Relaxed structures: Pt3TeSe5

One point defect at a time was put into Pt3TeSe5: Se vacancy (site 1 of 5); Se vacancy (site 4 of 5); Se vacancy (site 5 of 5). The perfect cell has 36 atoms. Its lattice was held, and the atoms relaxed.

A neutral Se vacancy (site 1 of 5) in Pt3TeSe5 (P3m1), 36-atom cell, relaxed in PBE+D3(BJ) (VASP):
{"group": "P3m1", "cell": {"a": 7.652, "c": 14.515}, "sites": [["Pt", "1c", "2/3", "1/3", 0.3376], ["Pt", "1c", "2/3", "1/3", 0.67], ["Pt", "1c", "2/3", "1/3", 0.9956], ["Pt", "3d", 0.1664, 0.3328, 0.9935], ["Pt", "3d", 0.1665, 0.3329, 0.6685], ["Pt", "3d", 0.1665, 0.333, 0.341], ["Se", "1a", 0, 0, 0.5815], ["Se", "1a", 0, 0, 0.8983], ["Se", "1b", "1/3", "2/3", 0.43], ["Se", "1b", "1/3", "2/3", 0.7551], ["Se", "3d", 0.0077, 0.5039, 0.9131], ["Se", "3d", 0.3283, 0.1642, 0.756], ["Se", "3d", 0.3286, 0.1643, 0.0788], ["Se", "3d", 0.3354, 0.1677, 0.4288], ["Se", "3d", 0.5001, 0.0001, 0.5835], ["Te", "1a", 0, 0, 0.2425], ["Te", "3d", 0.0047, 0.5023, 0.24]]}

A neutral Se vacancy (site 4 of 5) in Pt3TeSe5 (P3m1), 36-atom cell, relaxed in PBE+D3(BJ) (VASP):
{"group": "P3m1", "cell": {"a": 7.652, "c": 14.515}, "sites": [["Pt", "1c", "2/3", "1/3", 0.3404], ["Pt", "1c", "2/3", "1/3", 0.6695], ["Pt", "1c", "2/3", "1/3", 0.9927], ["Pt", "3d", 0.1667, 0.3334, 0.3401], ["Pt", "3d", 0.1667, 0.3334, 0.6681], ["Pt", "3d", 0.1687, 0.3373, 0.996], ["Se", "1a", 0, 0, 0.582], ["Se", "1b", "1/3", "2/3", 0.096], ["Se", "1b", "1/3", "2/3", 0.4298], ["Se", "1b", "1/3", "2/3", 0.7542], ["Se", "3d", 0.0065, 0.5032, 0.9095], ["Se", "3d", 0.3269, 0.1634, 0.0744], ["Se", "3d", 0.3309, 0.1654, 0.7554], ["Se", "3d", 0.3326, 0.1663, 0.4289], ["Se", "3d", 0.5006, 0.0011, 0.583], ["Te", "1a", 0, 0, 0.241], ["Te", "3d", 0.0029, 0.5015, 0.2403]]}

A neutral Se vacancy (site 5 of 5) in Pt3TeSe5 (P3m1), 36-atom cell, relaxed in PBE+D3(BJ) (VASP):
{"group": "P3m1", "cell": {"a": 7.652, "c": 14.515}, "sites": [["Pt", "1b", "1/3", "2/3", 0.3435], ["Pt", "1b", "1/3", "2/3", 0.6697], ["Pt", "1b", "1/3", "2/3", 0.9919], ["Pt", "3d", 0.3336, 0.1668, 0.9933], ["Pt", "3d", 0.3338, 0.1669, 0.3411], ["Pt", "3d", 0.3349, 0.1675, 0.6675], ["Se", "1a", 0, 0, 0.0796], ["Se", "1a", 0, 0, 0.4312], ["Se", "1c", "2/3", "1/3", 0.5749], ["Se", "1c", "2/3", "1/3", 0.9063], ["Se", "3d", 0.0009, 0.5005, 0.0782], ["Se", "3d", 0.1632, 0.3264, 0.5874], ["Se", "3d", 0.1653, 0.3306, 0.9051], ["Se", "3d", 0.502, 0.004, 0.7536], ["Se", "3d", 0.5027, 0.0055, 0.4323], ["Te", "1c", "2/3", "1/3", 0.242], ["Te", "3d", 0.1671, 0.3342, 0.2438]]}
